Relaxed structures: LiCrSi2O6

One point defect at a time was put into LiCrSi2O6: Si vacancy; Si-on-Cr antisite. The perfect cell has 40 atoms. Its lattice was held, and the atoms relaxed.

LiCrSi2O6 (C2/c), spin-polarized, relaxed in r2SCAN:
{"group": "C2/c", "cell": {"a": 9.574, "b": 8.604, "c": 5.286, "beta": 110.37}, "sites": [["Cr", "4e", 0, 0.408, 0.25], ["Li", "4e", 0, 0.2423, 0.75], ["O", "8f", 0.1155, 0.4148, 0.6472], ["O", "8f", 0.1311, 0.2614, 0.1716], ["O", "8f", 0.1426, 0.0009, 0.4502], ["Si", "8f", 0.2012, 0.0914, 0.2367]]}

LiCrSi2O6 (C2/c), spin-polarized, relaxed in PBE:
{"group": "C2/c", "cell": {"a": 9.706, "b": 8.679, "c": 5.339, "beta": 110.68}, "sites": [["Cr", "4e", 0, 0.4067, 0.25], ["Li", "4e", 0, 0.2434, 0.75], ["O", "8f", 0.1148, 0.4145, 0.6472], ["O", "8f", 0.1306, 0.2607, 0.1745], ["O", "8f", 0.1437, 0.0035, 0.9453], ["Si", "8f", 0.2022, 0.0911, 0.2367]]}

A neutral Si vacancy in LiCrSi2O6 (C2/c), 40-atom cell, spin-polarized, relaxed in r2SCAN:
39
Lattice="2.9404 -4.3021 4.9588 2.9404 4.3021 4.9588 -6.6336 -4.3021 4.9463" pbc="T T T"
O 0.636 0.123 2.186
Si 0.6 0.738 3.692
O 2.079 -2.089 3.797
Li -2.186 -0.665 4.093
O 2.148 0.696 4.212
O -2.578 -3.622 4.281
O -0.322 -0.145 4.696
O 1.565 -4.264 5.126
O -0.958 -2.237 6.035
Si -5.106 -5.097 6.127
Si 0.634 -5.072 6.226
Si -0.316 -0.791 6.193
Cr 2.476 0.764 6.201
Cr -2.277 -3.492 6.293
O -3.7 -2.342 6.289
O 1.016 1.978 6.322
O -3.542 -5.135 6.626
Li 1.921 -2.841 6.624
O 1.239 -0.796 6.74
O -1.193 0.133 7.189
O 0.777 -4.165 7.493
O -2.136 -3.764 7.981
O 2.873 0.618 8.104
O -1.741 -6.335 8.419
O 2.901 -2.092 8.438
Si 4.421 0.719 8.625
Cr -3.161 -5.135 8.668
Si -1.177 0.797 8.668
Li -3.323 -1.868 8.842
Cr 1.532 -0.885 8.767
O 0.311 -1.85 8.882
O -2.154 -0.108 9.601
O -0.241 -4.152 10.308
O -2.793 -4.984 10.526
O 1.991 -0.653 10.572
O -2.823 -2.218 10.799
Si -1.226 -5.072 11.1
Li 0.486 -2.629 11.133
O -1.304 -4.592 12.669

A neutral Si vacancy in LiCrSi2O6 (C2/c), 40-atom cell, spin-polarized, relaxed in PBE:
39
Lattice="2.9711 -4.3393 4.9935 2.9711 4.3393 4.9935 -6.7348 -4.3393 4.9999" pbc="T T T"
O 0.647 0.116 2.201
Si 0.598 0.725 3.725
O 2.125 -2.122 3.79
O 2.162 0.683 4.248
O -2.614 -3.646 4.337
O -0.34 -0.172 4.732
O 1.564 -4.264 5.172
O -0.989 -2.243 6.132
Si -5.185 -5.145 6.184
Cr 2.505 0.782 6.241
Si 0.639 -5.12 6.263
Cr -2.318 -3.501 6.343
O -3.765 -2.36 6.331
Si -0.322 -0.785 6.262
O 1.051 1.991 6.334
O -3.603 -5.196 6.675
Li 1.907 -2.868 6.702
O 1.255 -0.797 6.785
O -1.197 0.175 7.247
O 0.785 -4.231 7.553
O -2.219 -3.813 8.048
O 2.91 0.624 8.132
O -1.789 -6.39 8.51
O 2.916 -2.135 8.501
Cr -3.215 -5.186 8.729
Si 4.472 0.719 8.675
Cr 1.551 -0.899 8.843
Si -1.199 0.807 8.759
Li -3.387 -1.921 8.91
O 0.31 -1.865 8.95
Li 0.726 -4.921 9.156
O -2.195 -0.12 9.674
O -0.289 -4.161 10.43
O -2.86 -5.021 10.614
O 2.012 -0.668 10.655
O -2.9 -2.232 10.872
Si -1.278 -5.116 11.198
Li 0.437 -2.62 11.212
O -1.363 -4.681 12.798

A neutral Si-on-Cr antisite in LiCrSi2O6 (C2/c), 40-atom cell, spin-polarized, relaxed in r2SCAN:
{"group": "C2", "cell": {"a": 11.53, "b": 8.604, "c": 9.574, "beta": 120.74}, "sites": [["Cr", "2a", 0, 0.7769, 0], ["Cr", "4c", 0.2469, 0.4686, 0.7457], ["Li", "2a", 0, 0.1434, 0], ["Li", "2b", 0, 0.6224, 0.5], ["Li", "4c", 0.2416, 0.6141, 0.2449], ["O", "4c", 0.0326, 0.1432, 0.649], ["O", "4c", 0.0432, 0.4341, 0.6511], ["O", "4c", 0.0447, 0.6292, 0.1948], ["O", "4c", 0.0581, 0.9866, 0.176], ["O", "4c", 0.0994, 0.3711, 0.9526], ["O", "4c", 0.1053, 0.8819, 0.4569], ["O", "4c", 0.1487, 0.3553, 0.2869], ["O", "4c", 0.1504, 0.8962, 0.7985], ["O", "4c", 0.184, 0.2868, 0.5712], ["O", "4c", 0.1979, 0.6111, 0.568], ["O", "4c", 0.2006, 0.7914, 0.088], ["O", "4c", 0.2295, 0.1189, 0.0941], ["Si", "2b", 0, 0.2758, 0.5], ["Si", "4c", 0.002, 0.9779, 0.704], ["Si", "4c", 0.0101, 0.4562, 0.2164], ["Si", "4c", 0.2427, 0.7785, 0.5407], ["Si", "4c", 0.2484, 0.2896, 0.0438]]}

A neutral Si-on-Cr antisite in LiCrSi2O6 (C2/c), 40-atom cell, spin-polarized, relaxed in PBE:
{"group": "C2", "cell": {"a": 11.621, "b": 8.679, "c": 9.706, "beta": 120.71}, "sites": [["Cr", "2a", 0, 0.7798, 0], ["Cr", "4c", 0.2474, 0.47, 0.7462], ["Li", "2a", 0, 0.1406, 0], ["Li", "2b", 0, 0.6203, 0.5], ["Li", "4c", 0.2412, 0.6141, 0.2431], ["O", "4c", 0.0316, 0.1421, 0.6493], ["O", "4c", 0.0403, 0.6301, 0.1841], ["O", "4c", 0.0411, 0.436, 0.65], ["O", "4c", 0.0527, 0.9794, 0.1697], ["O", "4c", 0.0971, 0.3674, 0.9491], ["O", "4c", 0.1023, 0.8774, 0.4515], ["O", "4c", 0.1525, 0.3641, 0.291], ["O", "4c", 0.1544, 0.8988, 0.8004], ["O", "4c", 0.1832, 0.2851, 0.5716], ["O", "4c", 0.1983, 0.7919, 0.0859], ["O", "4c", 0.2011, 0.6125, 0.5704], ["O", "4c", 0.2281, 0.12, 0.093], ["Si", "2b", 0, 0.2743, 0.5], ["Si", "4c", 0.004, 0.9763, 0.7066], ["Si", "4c", 0.0099, 0.4577, 0.2163], ["Si", "4c", 0.2432, 0.7799, 0.5398], ["Si", "4c", 0.2477, 0.2898, 0.0429]]}
